Computed properties of Ga4TeSe2S (P2/m)

The starting structure is that of GaS (P6_3/mmc), with 1/2 of the S replaced by Se and 1/4 of the S replaced by Te in one ordered arrangement.

We optimised the atoms and lattice with plane-wave PBE+D3(BJ) in GPAW, keeping the symmetry. We then ran the hybrid HSE06@PBE (GPAW) on the result. For comparison we relaxed it with the machine-learned potential PET-OMat-S+D3(BJ).

Computing times, on virtual CPUs of a shared server
Method | k-points | One run
PBE+D3(BJ) (GPAW) | 4×6×2 | 3.9 min on 4 CPUs
GLLB-SC (GPAW) | 4×6×2 | 4.3 min on 2 CPUs
HSE06@PBE (GPAW) | 2×4×1 | 2.8 min on 2 CPUs
PET-OMat-S+D3(BJ) | n/a | under 1 s on 1 CPU
One run is the wall time to compute the 16-atom cell from scratch, at fixed geometry with those k-points, plus any analysis of its bands, orbitals and charges, which differs between methods.

Spin-orbit coupling is left out of the properties listed below, though the crystal holds Te. The formation energy's elemental references include the S8 molecule.

Property | PBE+D3(BJ) | HSE06@PBE | PET-OMat-S+D3(BJ)
Band gap (eV) | 0.77 | 1.43 | n/a
Formation energy (eV/atom) | −0.519 | n/a | −0.510
Volume per atom (Å³) | 25.25 | n/a | 25.17
Bulk modulus (GPa) | n/a | n/a | 30

In PBE+D3(BJ) the gap is direct.

At 0 K, PET-OMat-S+D3(BJ) finds no imaginary vibration in a supercell of 64 atoms.

data_Ga4TeSe2S
_symmetry_space_group_name_H-M 'P2/m'
_symmetry_Int_Tables_number 10
_cell_length_a 6.58
_cell_length_b 3.822
_cell_length_c 16.065
_cell_angle_alpha 90
_cell_angle_beta 90.7
_cell_angle_gamma 90
loop_
_atom_site_label
_atom_site_fract_x
_atom_site_fract_y
_atom_site_fract_z
S1 0.3247 0 0.3985
Ga1 0.6514 0 0.3352
Ga2 0.1488 0.5 0.1836
Ga3 0.1601 0.5 0.3361
Ga4 0.6538 0 0.1826
Se1 0.1769 0.5 0.5922
Se2 0.8169 0.5 0.1111
Te1 0.3126 0 0.0946